Crystal record: AuPdIn (P63/mmc)

This crystal was modelled from AuCuIn (P63/mmc; itself made from Cu2In by substitution) by replacing Cu by Pd.

How was it computed?
We optimised the atoms and lattice with plane-wave PBEsol in GPAW, keeping the symmetry. For comparison we relaxed it with the machine-learned potential SevenNet-0.

Computing times, on virtual CPUs of a shared server
Method | k-points | One run
PBEsol (GPAW) | 9×9×7 | 2.5 min on 2 CPUs
SevenNet-0 | n/a | under 1 s on 1 CPU
One run is the wall time to compute the 6-atom cell from scratch, at fixed geometry with those k-points, plus any analysis of its bands, orbitals and charges, which differs between methods.

A machine-learned potential finds that this structure, once disturbed, distorts and gains at least 12 meV per atom. The density of states is a broadened average over interpolated bands, and can be 20% or more from the value at the Fermi level itself.

What does the calculation predict?
Property | Method and value
Formation energy (eV/atom) | PBEsol gives −0.374, SevenNet-0 gives −0.359
Volume per atom (Å³) | PBEsol gives 17.24, SevenNet-0 gives 18.17
Density of states at E_F (states/eV per atom) | PBEsol gives 0.33

It has no band gap in PBEsol.

What is known of its stability?
At 0 K, SevenNet-0 finds almost no stiffness against one strain.

Where are the atoms?
The crystal is hexagonal (P63/mmc). Its primitive cell in fractional coordinates:
a, b, c = 4.614, 4.614, 5.611 Å; α, β, γ = 90°, 90°, 120°
Pd 0.6667 0.3333 0.25
Pd 0.3333 0.6667 0.75
In 0.6667 0.3333 0.75
In 0.3333 0.6667 0.25
Au 0 0 0
Au 0 0 0.5